Zn3Cd2HgTe6 (Cm)

This crystal was derived from Mg3Cd2HgTe6 (Cm; itself made from CdTe by substitution) by replacing Mg by Zn.

Method
The geometry is from HSE06 (VASP, 450 eV cutoff) under symmetry constraints. Single-point runs followed with G0W0@HSE06 (VASP).

Computing times, on virtual CPUs of a shared Intel Xeon server
Method | k-points | One run
HSE06 (VASP) | 3×3×2 | 8.3 min on 16 CPUs
r2SCAN (VASP) | 6×6×3 | 3.5 min on 16 CPUs
Hartree-Fock (VASP) | 3×3×2 | 10 min on 16 CPUs
G0W0@HSE06 (VASP) | 2×2×1 | 25 min on 16 CPUs
evGW0@r2SCAN (VASP) | 2×2×1 | 19 min on 16 CPUs
One run is the wall time to compute the 12-atom cell from scratch, at fixed geometry with those k-points, plus any analysis of its bands, orbitals and charges, which differs between methods. Semilocal runs correct the energies, forces and stresses of HSE06 (VASP) for a coarse k-mesh, and a single run's time leaves them out.

The G0W0@HSE06 gap is rough, as its basis and k-mesh aren't fully converged. Spin-orbit coupling is left out of the properties listed below, though the crystal holds Hg and Te. The HSE06 k-mesh is coarse, which can put its gap about 0.1 eV off.

Structure
data_Zn3Cd2HgTe6
_symmetry_space_group_name_H-M 'Cm'
_symmetry_Int_Tables_number 8
_cell_length_a 16.633
_cell_length_b 4.474
_cell_length_c 10.739
_cell_angle_alpha 90
_cell_angle_beta 105.63
_cell_angle_gamma 90
loop_
_atom_site_label
_atom_site_fract_x
_atom_site_fract_y
_atom_site_fract_z
Zn1 0.4445 0 0.8942
Zn2 0.112 0 0.2136
Zn3 0.7219 0 0.9466
Cd1 0.0565 0 0.6153
Cd2 0.7766 0 0.5617
Te1 0.57 0 0.7794
Te2 0.1751 0 0.4712
Te3 0.9018 0 0.4303
Te4 0.5207 0 0.1468
Te5 0.2313 0 0.0878
Te6 0.8494 0 0.8342
Hg1 0.3902 0 0.2689

Stability
At 0 K, the machine-learned potential PET-OMat-S+D3(BJ) finds no imaginary vibration in a supercell of 24 atoms.

Properties
Property | HSE06 | G0W0@HSE06
Band gap (eV) | 1.43 | 1.70
Formation energy (eV/atom) | −0.528 | n/a
Volume per atom (Å³) | 32.07 | n/a

In HSE06 the gap is direct; the valence edge is mainly Te p; the conduction edge is mainly Te s and Zn s. The self-consistent evGW0@r2SCAN in the program VASP gives a band gap of 1.57 eV. Hartree-Fock typically makes a semiconductor's gap 5.9 eV too wide. Hartree-Fock in the program VASP disagrees on the band gap, giving 7.08 eV. Local-orbital PBEsol in the program GPAW disagrees on the band gap, giving 0.48 eV.